Relaxed structures: CrIr3

The amount of Ni in CrIr3 was varied, by putting it in place of one Ir atom in cells of 32, 16 and 8 atoms. In each cell the atoms and the lattice relaxed.

Ni substituting for Ir in CrIr3 (Pm-3m), 4.17% Ni, spin-polarized, relaxed in PBEsol:
{"group": "P4/mmm", "cell": {"a": 7.548, "c": 7.513}, "sites": [["Cr", "4j", 0.2497, 0.2497, 0], ["Cr", "4k", 0.2501, 0.2501, 0.5], ["Ir", "1b", 0, 0, 0.5], ["Ir", "1c", 0.5, 0.5, 0], ["Ir", "1d", 0.5, 0.5, 0.5], ["Ir", "2e", 0, 0.5, 0.5], ["Ir", "2f", 0, 0.5, 0], ["Ir", "8s", 0, 0.2482, 0.2476], ["Ir", "8t", 0.2501, 0.5, 0.2501], ["Ni", "1a", 0, 0, 0]]}

Ni substituting for Ir in CrIr3 (Pm-3m), 8.33% Ni, spin-polarized, relaxed in PBEsol:
{"group": "I4/mmm", "cell": {"a": 7.542, "c": 7.464}, "sites": [["Cr", "8h", 0.2496, 0.2496, 0], ["Ir", "2b", 0, 0, 0.5], ["Ir", "4c", 0, 0.5, 0], ["Ir", "16n", 0, 0.248, 0.247], ["Ni", "2a", 0, 0, 0]]}

Ni substituting for Ir in CrIr3 (Pm-3m), 16.7% Ni, spin-polarized, relaxed in PBEsol:
{"group": "I4/mmm", "cell": {"a": 5.322, "c": 7.398}, "sites": [["Cr", "4c", 0, 0.5, 0], ["Ir", "2a", 0, 0, 0], ["Ir", "8f", 0.25, 0.25, 0.25], ["Ni", "2b", 0, 0, 0.5]]}
